Relaxed structures: SrHBr

In SrHBr, one Br atom in 16 was replaced by S, Cl or Te. All runs used one cell of 48 atoms, in which the atoms and the lattice relaxed.

SrHBr (P4/nmm), relaxed in r2SCAN+rVV10:
{"group": "P4/nmm", "origin": 2, "cell": {"a": 4.207, "c": 7.233}, "sites": [["Br", "2c", 0.25, 0.25, 0.6518], ["H", "2a", 0.25, 0.75, 0], ["Sr", "2c", 0.25, 0.25, 0.1878]]}

S substituting for Br in SrHBr (P4/nmm), 1 in 16, spin-polarized, relaxed in r2SCAN:
{"group": "I4mm", "cell": {"a": 11.931, "c": 14.665}, "sites": [["Br", "2a", 0, 0, 0.2987], ["Br", "4b", 0, 0.5, 0.3001], ["Br", "8c", 0.2494, 0.2494, 0.2989], ["Br", "8d", 0, 0.2449, 0.9502], ["Br", "8d", 0, 0.25, 0.4525], ["H", "8c", 0.1252, 0.1252, 0.1267], ["H", "8c", 0.1252, 0.1252, 0.6239], ["H", "16e", 0.1246, 0.3745, 0.125], ["S", "2a", 0, 0, 0.7731], ["Sr", "2a", 0, 0, 0.0372], ["Sr", "2a", 0, 0, 0.5303], ["Sr", "4b", 0, 0.5, 0.0324], ["Sr", "8c", 0.2492, 0.2492, 0.0319], ["Sr", "8d", 0, 0.247, 0.7202], ["Sr", "8d", 0, 0.2509, 0.2197]]}

S substituting for Br in SrHBr (P4/nmm), 1 in 16, spin-polarized, relaxed in PBE:
{"group": "I4mm", "cell": {"a": 11.961, "c": 14.864}, "sites": [["Br", "2a", 0, 0, 0.2979], ["Br", "4b", 0, 0.5, 0.2991], ["Br", "8c", 0.2494, 0.2494, 0.2979], ["Br", "8d", 0, 0.2449, 0.9512], ["Br", "8d", 0, 0.2498, 0.4541], ["H", "8c", 0.1252, 0.1252, 0.1267], ["H", "8c", 0.126, 0.126, 0.6234], ["H", "16e", 0.1247, 0.3743, 0.1251], ["S", "2a", 0, 0, 0.768], ["Sr", "2a", 0, 0, 0.0382], ["Sr", "2a", 0, 0, 0.5323], ["Sr", "4b", 0, 0.5, 0.0343], ["Sr", "8c", 0.2488, 0.2488, 0.0332], ["Sr", "8d", 0, 0.2463, 0.7191], ["Sr", "8d", 0, 0.2509, 0.2185]]}

S substituting for Br in SrHBr (P4/nmm), 1 in 16, spin-polarized, relaxed in r2SCAN+rVV10:
{"group": "I4mm", "cell": {"a": 11.881, "c": 14.464}, "sites": [["Br", "2a", 0, 0, 0.2993], ["Br", "4b", 0, 0.5, 0.3005], ["Br", "8c", 0.2494, 0.2494, 0.2995], ["Br", "8d", 0, 0.2454, 0.9497], ["Br", "8d", 0, 0.2499, 0.452], ["H", "8c", 0.1251, 0.1251, 0.1263], ["H", "8c", 0.1251, 0.1251, 0.6241], ["H", "16e", 0.1247, 0.3745, 0.125], ["S", "2a", 0, 0, 0.7753], ["Sr", "2a", 0, 0, 0.035], ["Sr", "2a", 0, 0, 0.5298], ["Sr", "4b", 0, 0.5, 0.0319], ["Sr", "8c", 0.2493, 0.2493, 0.0313], ["Sr", "8d", 0, 0.2471, 0.721], ["Sr", "8d", 0, 0.2506, 0.2201]]}

Cl substituting for Br in SrHBr (P4/nmm), 1 in 16, relaxed in r2SCAN:
{"group": "I4mm", "cell": {"a": 11.928, "c": 14.62}, "sites": [["Br", "2a", 0, 0, 0.2987], ["Br", "4b", 0, 0.5, 0.2986], ["Br", "8c", 0.25, 0.25, 0.7987], ["Br", "8d", 0, 0.2484, 0.9504], ["Br", "8d", 0, 0.2501, 0.4514], ["Cl", "2a", 0, 0, 0.7923], ["H", "8c", 0.1247, 0.1247, 0.6252], ["H", "8c", 0.1249, 0.1249, 0.1249], ["H", "16e", 0.1249, 0.3745, 0.6252], ["Sr", "2a", 0, 0, 0.0305], ["Sr", "2a", 0, 0, 0.5314], ["Sr", "4b", 0, 0.5, 0.0322], ["Sr", "8c", 0.2499, 0.2499, 0.5319], ["Sr", "8d", 0, 0.2471, 0.7199], ["Sr", "8d", 0, 0.2502, 0.2185]]}

Cl substituting for Br in SrHBr (P4/nmm), 1 in 16, relaxed in PBE:
{"group": "I4mm", "cell": {"a": 11.951, "c": 14.862}, "sites": [["Br", "2a", 0, 0, 0.2975], ["Br", "4b", 0, 0.5, 0.2976], ["Br", "8c", 0.2498, 0.2498, 0.7976], ["Br", "8d", 0, 0.2479, 0.9516], ["Br", "8d", 0, 0.2502, 0.4525], ["Cl", "2a", 0, 0, 0.788], ["H", "8c", 0.1251, 0.1251, 0.1254], ["H", "8c", 0.1251, 0.1251, 0.6247], ["H", "16e", 0.1249, 0.3746, 0.6253], ["Sr", "2a", 0, 0, 0.0337], ["Sr", "2a", 0, 0, 0.5331], ["Sr", "4b", 0, 0.5, 0.0336], ["Sr", "8c", 0.25, 0.25, 0.5333], ["Sr", "8d", 0, 0.2471, 0.7182], ["Sr", "8d", 0, 0.2504, 0.2175]]}

Cl substituting for Br in SrHBr (P4/nmm), 1 in 16, relaxed in r2SCAN+rVV10:
{"group": "I4mm", "cell": {"a": 11.878, "c": 14.433}, "sites": [["Br", "2a", 0, 0, 0.2993], ["Br", "4b", 0, 0.5, 0.2991], ["Br", "8c", 0.2499, 0.2499, 0.2993], ["Br", "8d", 0, 0.2487, 0.95], ["Br", "8d", 0, 0.2501, 0.4508], ["Cl", "2a", 0, 0, 0.7944], ["H", "8c", 0.1246, 0.1246, 0.6253], ["H", "8c", 0.1248, 0.1248, 0.1246], ["H", "16e", 0.1248, 0.3744, 0.6253], ["Sr", "2a", 0, 0, 0.0289], ["Sr", "2a", 0, 0, 0.5305], ["Sr", "4b", 0, 0.5, 0.0317], ["Sr", "8c", 0.2498, 0.2498, 0.5314], ["Sr", "8d", 0, 0.2471, 0.7205], ["Sr", "8d", 0, 0.2501, 0.2189]]}

Te substituting for Br in SrHBr (P4/nmm), 1 in 16, spin-polarized, relaxed in r2SCAN:
{"group": "I4mm", "cell": {"a": 11.999, "c": 14.718}, "sites": [["Br", "2a", 0, 0, 0.2985], ["Br", "4b", 0, 0.5, 0.3001], ["Br", "8c", 0.2485, 0.2485, 0.2981], ["Br", "8d", 0, 0.2483, 0.9528], ["Br", "8d", 0, 0.25, 0.4531], ["H", "8c", 0.125, 0.125, 0.1265], ["H", "8c", 0.1255, 0.1255, 0.6243], ["H", "16e", 0.1231, 0.3741, 0.1243], ["Sr", "2a", 0, 0, 0.0386], ["Sr", "2a", 0, 0, 0.5307], ["Sr", "4b", 0, 0.5, 0.0308], ["Sr", "8c", 0.249, 0.249, 0.0316], ["Sr", "8d", 0, 0.2499, 0.2189], ["Sr", "8d", 0, 0.2554, 0.7166], ["Te", "2a", 0, 0, 0.7885]]}

Te substituting for Br in SrHBr (P4/nmm), 1 in 16, spin-polarized, relaxed in PBE:
{"group": "I4mm", "cell": {"a": 12.021, "c": 14.947}, "sites": [["Br", "2a", 0, 0, 0.2975], ["Br", "4b", 0, 0.5, 0.2991], ["Br", "8c", 0.2482, 0.2482, 0.2967], ["Br", "8d", 0, 0.248, 0.9537], ["Br", "8d", 0, 0.2497, 0.4549], ["H", "8c", 0.1249, 0.1249, 0.1262], ["H", "8c", 0.1256, 0.1256, 0.6246], ["H", "16e", 0.123, 0.3739, 0.1242], ["Sr", "2a", 0, 0, 0.0389], ["Sr", "2a", 0, 0, 0.5327], ["Sr", "4b", 0, 0.5, 0.0323], ["Sr", "8c", 0.2489, 0.2489, 0.0331], ["Sr", "8d", 0, 0.2497, 0.2172], ["Sr", "8d", 0, 0.2551, 0.7153], ["Te", "2a", 0, 0, 0.7874]]}

Te substituting for Br in SrHBr (P4/nmm), 1 in 16, spin-polarized, relaxed in r2SCAN+rVV10:
{"group": "I4mm", "cell": {"a": 11.952, "c": 14.507}, "sites": [["Br", "2a", 0, 0, 0.2992], ["Br", "4b", 0, 0.5, 0.3007], ["Br", "8c", 0.2487, 0.2487, 0.2988], ["Br", "8d", 0, 0.2486, 0.952], ["Br", "8d", 0, 0.2499, 0.4524], ["H", "8c", 0.125, 0.125, 0.1265], ["H", "8c", 0.1255, 0.1255, 0.6243], ["H", "16e", 0.1231, 0.374, 0.1243], ["Sr", "2a", 0, 0, 0.0376], ["Sr", "2a", 0, 0, 0.5299], ["Sr", "4b", 0, 0.5, 0.0303], ["Sr", "8c", 0.249, 0.249, 0.0309], ["Sr", "8d", 0, 0.2498, 0.2196], ["Sr", "8d", 0, 0.2554, 0.7174], ["Te", "2a", 0, 0, 0.7891]]}
